Relaxed structures: Mg2CdZnTe4

In Mg2CdZnTe4, every Mg atom was replaced by Be, Ca or Hg. Each began in the structure of Mg2CdZnTe4, and the atoms and the lattice relaxed within its symmetry.

Mg2CdZnTe4 (I-4), relaxed in r2SCAN+D4 (our DFT code):
{"group": "I-4", "cell": {"a": 6.376, "c": 12.745}, "sites": [["Cd", "2c", 0, 0.5, 0.25], ["Mg", "2b", 0, 0, 0.5], ["Mg", "2d", 0, 0.5, 0.75], ["Te", "8g", 0.2375, 0.244, 0.8802], ["Zn", "2a", 0, 0, 0]]}

Mg2CdZnTe4 (I-4), relaxed in LDA (CP2K):
{"group": "I-4", "cell": {"a": 6.332, "c": 12.64}, "sites": [["Cd", "2c", 0, 0.5, 0.25], ["Mg", "2b", 0, 0, 0.5], ["Mg", "2d", 0, 0.5, 0.75], ["Te", "8g", 0.2373, 0.2405, 0.8804], ["Zn", "2a", 0, 0, 0]]}

Be2CdZnTe4 (I-4), relaxed in PBEsol (our DFT code):
{"group": "I-4", "cell": {"a": 5.971, "c": 11.688}, "sites": [["Be", "2b", 0, 0, 0.5], ["Be", "2d", 0, 0.5, 0.75], ["Cd", "2c", 0, 0.5, 0.25], ["Te", "8g", 0.2114, 0.7389, 0.6203], ["Zn", "2a", 0, 0, 0]]}

Be2CdZnTe4 (I-4), relaxed in r2SCAN+D4 (our DFT code):
{"group": "I-4", "cell": {"a": 6.007, "c": 11.738}, "sites": [["Be", "2b", 0, 0, 0.5], ["Be", "2d", 0, 0.5, 0.75], ["Cd", "2c", 0, 0.5, 0.25], ["Te", "8g", 0.2119, 0.7387, 0.6203], ["Zn", "2a", 0, 0, 0]]}

Ca2CdZnTe4 (I-4), relaxed in PBEsol (our DFT code):
{"group": "I-4", "cell": {"a": 6.907, "c": 12.148}, "sites": [["Ca", "2b", 0, 0, 0.5], ["Ca", "2d", 0, 0.5, 0.75], ["Cd", "2c", 0, 0.5, 0.25], ["Te", "8g", 0.2118, 0.761, 0.1192], ["Zn", "2a", 0, 0, 0]]}

Ca2CdZnTe4 (I-4), relaxed in r2SCAN+D4 (our DFT code):
{"group": "I-4", "cell": {"a": 6.9, "c": 12.433}, "sites": [["Ca", "2b", 0, 0, 0.5], ["Ca", "2d", 0, 0.5, 0.75], ["Cd", "2c", 0, 0.5, 0.25], ["Te", "8g", 0.2126, 0.7615, 0.1193], ["Zn", "2a", 0, 0, 0]]}

Hg2CdZnTe4 (I-4), relaxed in r2SCAN+D4 (our DFT code):
{"group": "I-4", "cell": {"a": 6.421, "c": 12.842}, "sites": [["Cd", "2c", 0, 0.5, 0.25], ["Hg", "2b", 0, 0, 0.5], ["Hg", "2d", 0, 0.5, 0.75], ["Te", "8g", 0.2364, 0.7624, 0.1198], ["Zn", "2a", 0, 0, 0]]}

Hg2CdZnTe4 (I-4), relaxed in LDA (CP2K):
{"group": "I-4", "cell": {"a": 6.35, "c": 12.701}, "sites": [["Cd", "2c", 0, 0.5, 0.25], ["Hg", "2b", 0, 0, 0.5], ["Hg", "2d", 0, 0.5, 0.75], ["Te", "8g", 0.2366, 0.7623, 0.1197], ["Zn", "2a", 0, 0, 0]]}
